Relaxed structures: SnO2

The crystal structure of SnO2 was changed from rutile to anatase, Pnnm or fluorite. The composition was held, and the atoms and the lattice relaxed within each structure's symmetry.

SnO2 (P42/mnm), started as rutile, relaxed in rev-vdW-DF2 (CP2K):
{"group": "P4_2/mnm", "cell": {"a": 4.826, "c": 3.28}, "sites": [["O", "4f", 0.1927, 0.8073, 0.5], ["Sn", "2a", 0, 0, 0]]}

SnO2 (I41/amd), relaxed in PBEsol (VASP):
{"group": "I4_1/amd", "origin": 2, "cell": {"a": 4.015, "c": 10.264}, "sites": [["O", "8e", 0, 0.25, 0.0779], ["Sn", "4a", 0, 0.25, 0.875]]}

SnO2 (I41/amd), relaxed in TPSS (VASP):
{"group": "I4_1/amd", "origin": 2, "cell": {"a": 4.035, "c": 10.31}, "sites": [["O", "8e", 0, 0.25, 0.0776], ["Sn", "4a", 0, 0.25, 0.875]]}

SnO2 (I41/amd), relaxed in rev-vdW-DF2 (CP2K):
{"group": "I4_1/amd", "origin": 2, "cell": {"a": 4.062, "c": 10.498}, "sites": [["O", "8e", 0, 0.25, 0.0761], ["Sn", "4a", 0, 0.25, 0.875]]}

SnO2 (Fm-3m), unstable to distortion according to a learned potential, relaxed in PBEsol (VASP):
{"group": "Fm-3m", "cell": {"a": 5.09}, "sites": [["O", "8c", 0.25, 0.25, 0.25], ["Sn", "4a", 0, 0, 0]]}

SnO2 (Fm-3m), unstable to distortion according to a learned potential, relaxed in TPSS (VASP):
{"group": "Fm-3m", "cell": {"a": 5.095}, "sites": [["O", "8c", 0.25, 0.25, 0.25], ["Sn", "4a", 0, 0, 0]]}
